Relaxed structures: CdCuAl4O8

Biaxial strain was applied to CdCuAl4O8 in the (001) plane. Positive strain is tensile. The atoms and the rest of the lattice relaxed, so that the only stress is the imposed one.

CdCuAl4O8 (F-43m), -1% biaxial strain in the (001) plane, spin-polarized, relaxed in PBE (VASP):
{"group": "I-4m2", "cell": {"a": 5.836, "c": 8.452}, "sites": [["Al", "8i", 0, 0.2484, 0.1238], ["Cd", "2d", 0, 0.5, 0.75], ["Cu", "2b", 0, 0, 0.5], ["O", "8i", 0, 0.2117, 0.8972], ["O", "8i", 0, 0.2782, 0.3575]]}

CdCuAl4O8 (F-43m), +1% biaxial strain in the (001) plane, spin-polarized, relaxed in PBE (VASP):
{"group": "I-4m2", "cell": {"a": 5.954, "c": 8.216}, "sites": [["Al", "8i", 0, 0.2478, 0.1243], ["Cd", "2d", 0, 0.5, 0.75], ["Cu", "2b", 0, 0, 0.5], ["O", "8i", 0, 0.2074, 0.8931], ["O", "8i", 0, 0.2832, 0.3621]]}

CdCuAl4O8 (F-43m), +2% biaxial strain in the (001) plane, spin-polarized, relaxed in PBE (VASP):
{"group": "I-4m2", "cell": {"a": 6.013, "c": 8.093}, "sites": [["Al", "8i", 0, 0.2474, 0.1246], ["Cd", "2d", 0, 0.5, 0.75], ["Cu", "2b", 0, 0, 0.5], ["O", "8i", 0, 0.2054, 0.8909], ["O", "8i", 0, 0.2855, 0.3645]]}

CdCuAl4O8 (F-43m), +2% biaxial strain in the (001) plane, other dimensions held, spin-polarized, relaxed in PBE (VASP):
{"group": "I-4m2", "cell": {"a": 6.013, "c": 8.337}, "sites": [["Al", "8i", 0, 0.2476, 0.1242], ["Cd", "2d", 0, 0.5, 0.75], ["Cu", "2b", 0, 0, 0.5], ["O", "8i", 0, 0.2076, 0.8939], ["O", "8i", 0, 0.2834, 0.3608]]}
